Relaxed structures from a DFT study of F on O's site in TeO2 (P41212)

They can include metastable forms and reference structures, such as a clean host or a free molecule. Learned potentials proposed many of the starting structures, and made any amorphous part.

A periodic cell (FO31Te16, net moment 1 μB), relaxed in DD-RSH-CAM:
48
Lattice="-9.6885 0 0 0 -9.6885 0 -4.8443 -4.8443 7.7035" pbc="T T T"
Te -4.686 -9.495 0.01
Te -9.521 -4.67 0.019
Te -4.646 -4.645 0.019
O -7.984 -1.145 0.51
O -3.075 -5.916 0.553
O -3.112 -1.067 0.573
O -8.062 -6.015 0.658
O -4.175 -8.311 1.339
O -9.007 -3.537 1.387
O -4.136 -3.508 1.378
Te -2.578 -7.072 1.906
Te -7.472 -2.247 1.903
Te -2.598 -2.203 1.938
F -9.078 -8.132 2.029
Te -7.406 -6.978 2.093
O -6.046 -5.493 2.389
O -10.988 -10.365 2.492
O -6.15 -10.375 2.453
O -10.863 -5.607 2.467
O -8.568 -11.423 3.299
O -3.719 -11.383 3.317
O -3.658 -6.525 3.299
O -8.317 -6.3 3.55
Te -5.063 -9.863 3.85
Te -4.982 -5 3.839
Te -9.896 -9.895 3.901
Te -9.881 -4.971 3.9
O -11.526 -3.717 4.325
O -11.422 -8.581 4.418
O -6.633 -8.584 4.398
O -6.589 -3.744 4.373
O -5.546 -6.198 5.115
O -10.465 -11.059 5.231
O -5.565 -11.005 5.212
O -10.417 -6.116 5.245
Te -12.009 -12.327 5.74
Te -7.122 -12.305 5.731
Te -11.941 -7.463 5.795
Te -7.096 -7.445 5.779
O -13.364 -4.278 6.121
O -8.397 -8.974 6.324
O -8.455 -4.125 6.302
O -13.205 -9.027 6.364
O -10.943 -12.926 7.124
O -6.021 -12.867 7.113
O -5.947 -7.98 7.13
O -10.81 -7.969 7.166
Te -14.431 -4.762 7.56

A periodic cell (FO31Te16, charge -1), relaxed in DD-RSH-CAM:
48
Lattice="-9.6885 0 0 0 -9.6885 0 -4.8443 -4.8443 7.7035" pbc="T T T"
Te -4.675 -9.511 0.01
Te -9.551 -4.671 0.027
Te -4.642 -4.654 0.013
O -7.859 -1.253 0.428
O -3.068 -5.926 0.549
O -3.127 -1.081 0.578
O -8.119 -5.991 0.701
O -4.165 -8.32 1.335
O -9.028 -3.534 1.389
O -4.13 -3.529 1.381
Te -2.537 -7.083 1.888
Te -7.453 -2.285 1.889
Te -2.576 -2.185 1.948
Te -7.557 -7.032 2.115
F -9.375 -7.912 2.338
O -6.143 -10.376 2.428
O -6.03 -5.669 2.37
O -10.849 -5.573 2.445
O -11.02 -10.35 2.522
O -8.565 -11.405 3.246
O -3.73 -11.374 3.305
O -3.595 -6.554 3.304
O -8.265 -6.177 3.598
Te -5.068 -9.846 3.824
Te -4.984 -5.078 3.802
Te -9.923 -9.896 3.942
Te -9.895 -4.93 3.899
O -11.534 -3.659 4.236
O -6.667 -8.588 4.384
O -6.55 -3.789 4.409
O -11.43 -8.587 4.451
O -5.503 -6.299 5.073
O -10.485 -11.072 5.242
O -5.562 -10.985 5.182
O -10.451 -6.073 5.236
Te -12.081 -12.401 5.731
Te -7.092 -12.317 5.741
Te -11.969 -7.466 5.823
Te -7.067 -7.413 5.766
O -13.323 -4.326 5.938
O -8.403 -8.963 6.325
O -8.415 -4.135 6.329
O -13.211 -9.027 6.387
O -10.95 -12.991 7.069
O -5.969 -12.741 7.131
O -5.958 -7.999 7.122
O -10.806 -7.977 7.163
Te -14.217 -14.281 7.625
